Relaxed structures: Sc2InN3

Biaxial strain was applied to Sc2InN3 in the (0001) plane. Positive strain is tensile. Indices refer to the conventional cell of the ordered crystal (P-3m1). On the cubic axes of the simpler crystal in which Sc and In aren't told apart, (0001) is of the type {111}. The atoms and the rest of the lattice relaxed, so that the only stress is the imposed one.

Sc2InN3 (P-3m1), -2.4% biaxial strain in the (0001) plane, relaxed in PBE (GPAW):
{"group": "P-3m1", "cell": {"a": 3.169, "c": 7.942}, "sites": [["In", "1a", 0, 0, 0], ["N", "1b", 0, 0, 0.5], ["N", "2d", "1/3", "2/3", 0.8236], ["Sc", "2d", "1/3", "2/3", 0.335]]}

Sc2InN3 (P-3m1), -1.2% biaxial strain in the (0001) plane, relaxed in PBE (GPAW):
{"group": "P-3m1", "cell": {"a": 3.208, "c": 7.894}, "sites": [["In", "1a", 0, 0, 0], ["N", "1b", 0, 0, 0.5], ["N", "2d", "1/3", "2/3", 0.8235], ["Sc", "2d", "1/3", "2/3", 0.3348]]}

Sc2InN3 (P-3m1), +1.2% biaxial strain in the (0001) plane, relaxed in PBE (GPAW):
{"group": "P-3m1", "cell": {"a": 3.286, "c": 7.802}, "sites": [["In", "1a", 0, 0, 0], ["N", "1b", 0, 0, 0.5], ["N", "2d", "1/3", "2/3", 0.8234], ["Sc", "2d", "1/3", "2/3", 0.3345]]}

Sc2InN3 (P-3m1), +2.4% biaxial strain in the (0001) plane, relaxed in PBE (GPAW):
{"group": "P-3m1", "cell": {"a": 3.325, "c": 7.756}, "sites": [["In", "1a", 0, 0, 0], ["N", "1b", 0, 0, 0.5], ["N", "2d", "1/3", "2/3", 0.8233], ["Sc", "2d", "1/3", "2/3", 0.3344]]}

Sc2InN3 (P-3m1), +2.4% biaxial strain in the (0001) plane, other dimensions held, relaxed in PBE (GPAW):
{"group": "P-3m1", "cell": {"a": 3.325, "c": 7.848}, "sites": [["In", "1a", 0, 0, 0], ["N", "1b", 0, 0, 0.5], ["N", "2d", "1/3", "2/3", 0.8233], ["Sc", "2d", "1/3", "2/3", 0.3345]]}
